Crystal record: WAsF (P-6m2)

WAsF was built from WAsCl (P-6m2; itself made from WSe2 by substitution) by replacing Cl by F.

GPAW relaxed the cell in PBE+D3(BJ), with GPAW's PBE PAW data sets, plane waves to 600 eV, Gaussian smearing of 0.1 eV, D3(BJ) dispersion.

Computing times, on virtual CPUs of a shared server
Method | k-points | One run
PBE+D3(BJ) (GPAW) | 16×16×3 | 1.9 min on 2 CPUs
One run is the wall time to compute the 6-atom cell from scratch, at fixed geometry with those k-points, plus any analysis of its bands, orbitals and charges, which differs between methods.

A machine-learned potential finds that this structure, once disturbed, distorts and gains at least 164 meV per atom. The density of states is a broadened average over interpolated bands, and can be 20% or more from the value at the Fermi level itself.

The crystal is hexagonal, P-6m2 (No. 187), with a = 2.861 Å, c = 13.148 Å. Its sites are F 2i (2/3, 1/3, 0.3769); As 2g (0, 0, 0.1572); W 1b (0, 0, 1/2), 1e (2/3, 1/3, 0).

Method | Formation energy (eV/atom) | Volume per atom (Å³) | Density of states at E_F (states/eV per atom)
PBE+D3(BJ) | −0.323 | 15.53 | 1.02

It has no band gap in PBE+D3(BJ), and the states at the Fermi level are mainly W d.